Relaxed structures: Ge3Si

In Ge3Si, one Ge atom in 24 (site 1 of 6) was replaced by Al, P or In. All runs used one cell of 32 atoms, in which the atoms and the lattice relaxed.

Ge3Si (R3m), relaxed in r2SCAN+rVV10:
{"group": "R3m", "cell": {"a": 3.956, "c": 38.696}, "sites": [["Ge", "3a", 0, 0, 0.0625], ["Ge", "3a", 0, 0, 0.3112], ["Ge", "3a", 0, 0, 0.5626], ["Ge", "3a", 0, 0, 0.7506], ["Ge", "3a", 0, 0, 0.8139], ["Ge", "3a", 0, 0, 0.9994], ["Si", "3a", 0, 0, 0.2494], ["Si", "3a", 0, 0, 0.5006]]}

Al substituting for Ge (site 1 of 6) in Ge3Si (R3m), 1 in 24, relaxed in r2SCAN:
{"group": "R3m", "cell": {"a": 7.927, "c": 39.01}, "sites": [["Al", "3a", 0, 0, 0.0001], ["Ge", "3a", 0, 0, 0.0625], ["Ge", "3a", 0, 0, 0.3112], ["Ge", "3a", 0, 0, 0.5618], ["Ge", "3a", 0, 0, 0.7506], ["Ge", "3a", 0, 0, 0.8138], ["Ge", "9b", 0.0004, 0.5002, 0.5625], ["Ge", "9b", 0.0007, 0.5004, 0.0622], ["Ge", "9b", 0.0015, 0.5007, 0.7511], ["Ge", "9b", 0.1672, 0.3343, 0.1473], ["Ge", "9b", 0.1676, 0.3352, 0.6439], ["Ge", "9b", 0.1682, 0.3365, 0.3325], ["Si", "3a", 0, 0, 0.2496], ["Si", "3a", 0, 0, 0.5007], ["Si", "9b", 0.0023, 0.5012, 0.2494], ["Si", "9b", 0.1668, 0.3335, 0.8341]]}

Al substituting for Ge (site 1 of 6) in Ge3Si (R3m), 1 in 24, relaxed in PBEsol:
{"group": "R3m", "cell": {"a": 7.922, "c": 38.982}, "sites": [["Al", "3a", 0, 0, 0.9999], ["Ge", "3a", 0, 0, 0.1861], ["Ge", "3a", 0, 0, 0.2493], ["Ge", "3a", 0, 0, 0.4382], ["Ge", "3a", 0, 0, 0.6888], ["Ge", "3a", 0, 0, 0.9374], ["Ge", "9b", 0.001, 0.5005, 0.186], ["Ge", "9b", 0.0023, 0.5011, 0.6895], ["Ge", "9b", 0.0034, 0.5017, 0.0009], ["Ge", "9b", 0.1669, 0.3337, 0.7708], ["Ge", "9b", 0.1671, 0.3342, 0.2711], ["Ge", "9b", 0.1674, 0.3348, 0.5822], ["Si", "3a", 0, 0, 0.4993], ["Si", "3a", 0, 0, 0.7504], ["Si", "9b", 0.0002, 0.5001, 0.4992], ["Si", "9b", 0.1679, 0.3357, 0.084]]}

P substituting for Ge (site 1 of 6) in Ge3Si (R3m), 1 in 24, relaxed in r2SCAN:
{"group": "R3m", "cell": {"a": 7.937, "c": 38.804}, "sites": [["Ge", "3a", 0, 0, 0.0613], ["Ge", "3a", 0, 0, 0.311], ["Ge", "3a", 0, 0, 0.5633], ["Ge", "3a", 0, 0, 0.7507], ["Ge", "3a", 0, 0, 0.8141], ["Ge", "9b", 0.0006, 0.5003, 0.8138], ["Ge", "9b", 0.0025, 0.5013, 0.9998], ["Ge", "9b", 0.1667, 0.3334, 0.8958], ["Ge", "9b", 0.1667, 0.3335, 0.396], ["Ge", "9b", 0.1668, 0.3335, 0.0835], ["Ge", "9b", 0.1674, 0.3347, 0.6448], ["P", "3a", 0, 0, 0.9991], ["Si", "3a", 0, 0, 0.2492], ["Si", "3a", 0, 0, 0.5006], ["Si", "9b", 0.1667, 0.3334, 0.8338], ["Si", "9b", 0.1678, 0.3355, 0.5828]]}

P substituting for Ge (site 1 of 6) in Ge3Si (R3m), 1 in 24, relaxed in PBEsol:
{"group": "R3m", "cell": {"a": 7.935, "c": 38.76}, "sites": [["Ge", "3a", 0, 0, 0.1858], ["Ge", "3a", 0, 0, 0.2492], ["Ge", "3a", 0, 0, 0.4366], ["Ge", "3a", 0, 0, 0.6892], ["Ge", "3a", 0, 0, 0.9388], ["Ge", "9b", 0.0001, 0.5001, 0.2498], ["Ge", "9b", 0.0002, 0.5001, 0.4376], ["Ge", "9b", 0.0002, 0.5001, 0.9373], ["Ge", "9b", 0.0019, 0.5009, 0.6886], ["Ge", "9b", 0.167, 0.334, 0.5194], ["Ge", "9b", 0.168, 0.3361, 0.3336], ["P", "3a", 0, 0, 0.001], ["Si", "3a", 0, 0, 0.4993], ["Si", "3a", 0, 0, 0.7509], ["Si", "9b", 0.0001, 0.5, 0.4995], ["Si", "9b", 0.0026, 0.5013, 0.7506]]}

In substituting for Ge (site 1 of 6) in Ge3Si (R3m), 1 in 24, spin-polarized, relaxed in r2SCAN:
{"group": "R3m", "cell": {"a": 7.956, "c": 39.204}, "sites": [["Ge", "3a", 0, 0, 0.1861], ["Ge", "3a", 0, 0, 0.2493], ["Ge", "3a", 0, 0, 0.4389], ["Ge", "3a", 0, 0, 0.6891], ["Ge", "3a", 0, 0, 0.9342], ["Ge", "9b", 0.0012, 0.5006, 0.2484], ["Ge", "9b", 0.0014, 0.5007, 0.0007], ["Ge", "9b", 0.002, 0.501, 0.1857], ["Ge", "9b", 0.1667, 0.3334, 0.7709], ["Ge", "9b", 0.1668, 0.3335, 0.2708], ["Ge", "9b", 0.172, 0.344, 0.0239], ["In", "3a", 0, 0, 0.9991], ["Si", "3a", 0, 0, 0.4994], ["Si", "3a", 0, 0, 0.7507], ["Si", "9b", 0.0002, 0.5001, 0.4993], ["Si", "9b", 0.1685, 0.337, 0.0846]]}

In substituting for Ge (site 1 of 6) in Ge3Si (R3m), 1 in 24, spin-polarized, relaxed in PBEsol:
{"group": "R3m", "cell": {"a": 7.949, "c": 39.164}, "sites": [["Ge", "3a", 0, 0, 0.186], ["Ge", "3a", 0, 0, 0.2493], ["Ge", "3a", 0, 0, 0.4389], ["Ge", "3a", 0, 0, 0.6891], ["Ge", "3a", 0, 0, 0.9343], ["Ge", "9b", 0.0014, 0.5007, 0.2483], ["Ge", "9b", 0.0016, 0.5008, 0.0007], ["Ge", "9b", 0.002, 0.501, 0.1857], ["Ge", "9b", 0.1667, 0.3334, 0.7709], ["Ge", "9b", 0.1668, 0.3336, 0.2709], ["Ge", "9b", 0.1715, 0.3431, 0.0239], ["In", "3a", 0, 0, 0.9991], ["Si", "3a", 0, 0, 0.4994], ["Si", "3a", 0, 0, 0.7507], ["Si", "9b", 0.0002, 0.5001, 0.4993], ["Si", "9b", 0.1685, 0.337, 0.0847]]}

In substituting for Ge (site 1 of 6) in Ge3Si (R3m), 1 in 24, spin-polarized, relaxed in r2SCAN+rVV10:
{"group": "R3m", "cell": {"a": 7.931, "c": 39.084}, "sites": [["Ge", "3a", 0, 0, 0.0658], ["Ge", "3a", 0, 0, 0.311], ["Ge", "3a", 0, 0, 0.5611], ["Ge", "3a", 0, 0, 0.7507], ["Ge", "3a", 0, 0, 0.8139], ["Ge", "9b", 0.0001, 0.5, 0.5624], ["Ge", "9b", 0.0002, 0.5001, 0.0625], ["Ge", "9b", 0.0106, 0.5053, 0.3094], ["Ge", "9b", 0.1673, 0.3347, 0.085], ["Ge", "9b", 0.1674, 0.3347, 0.3327], ["Ge", "9b", 0.1677, 0.3354, 0.1476], ["In", "3a", 0, 0, 0.001], ["Si", "3a", 0, 0, 0.2494], ["Si", "3a", 0, 0, 0.5006], ["Si", "9b", 0.0037, 0.5018, 0.2487], ["Si", "9b", 0.1668, 0.3335, 0.834]]}
